Relaxed structures: AuRhO2

Superlattices of AuRhO2 and AuNiO2 were built with (0001) interfaces. Each has n planes of Rh and then n of Ni, and n was varied. Indices refer to the conventional cell of the ordered crystal (R-3m). Each stands free: its atoms and lattice relaxed, so the two kinds of layer share one in-plane lattice. The two pure crystals are given unstrained, in the same structure.

AuRhO2 (R-3m), relaxed in PBEsol (VASP):
{"group": "R-3m", "cell": {"a": 3.068, "c": 18.32}, "sites": [["Au", "3a", 0, 0, 0], ["O", "6c", 0, 0, 0.1124], ["Rh", "3b", 0, 0, 0.5]]}

Au2NiRhO4 (R-3m), 1 + 1 superlattice, spin-polarized, relaxed in PBEsol (VASP):
{"group": "R-3m", "cell": {"a": 2.997, "c": 36.488}, "sites": [["Au", "6c", 0, 0, 0.248], ["Ni", "3b", 0, 0, 0.5], ["O", "6c", 0, 0, 0.1923], ["O", "6c", 0, 0, 0.3049], ["Rh", "3a", 0, 0, 0]]}

Au2NiRhO4 (R-3m), 2 + 2 superlattice, spin-polarized, relaxed in r2SCAN (VASP):
{"group": "R-3m", "cell": {"a": 3.029, "c": 73.14}, "sites": [["Au", "3a", 0, 0, 0], ["Au", "3b", 0, 0, 0.5], ["Au", "6c", 0, 0, 0.2481], ["Ni", "6c", 0, 0, 0.126], ["O", "6c", 0, 0, 0.0284], ["O", "6c", 0, 0, 0.2205], ["O", "6c", 0, 0, 0.2765], ["O", "6c", 0, 0, 0.4724], ["Rh", "6c", 0, 0, 0.376]]}

Au2NiRhO4 (R-3m), 2 + 2 superlattice, spin-polarized, relaxed in PBEsol (VASP):
{"group": "R-3m", "cell": {"a": 2.996, "c": 72.993}, "sites": [["Au", "3a", 0, 0, 0], ["Au", "3b", 0, 0, 0.5], ["Au", "6c", 0, 0, 0.248], ["Ni", "6c", 0, 0, 0.126], ["O", "6c", 0, 0, 0.0285], ["O", "6c", 0, 0, 0.2201], ["O", "6c", 0, 0, 0.2764], ["O", "6c", 0, 0, 0.4722], ["Rh", "6c", 0, 0, 0.3761]]}

AuNiO2 (R-3m), spin-polarized, relaxed in r2SCAN (VASP):
{"group": "R-3m", "cell": {"a": 2.955, "c": 18.094}, "sites": [["Au", "3a", 0, 0, 0], ["Ni", "3b", 0, 0, 0.5], ["O", "6c", 0, 0, 0.1123]]}

AuNiO2 (R-3m), spin-polarized, relaxed in PBEsol (VASP):
{"group": "R-3m", "cell": {"a": 2.924, "c": 18.078}, "sites": [["Au", "3a", 0, 0, 0], ["Ni", "3b", 0, 0, 0.5], ["O", "6c", 0, 0, 0.1133]]}
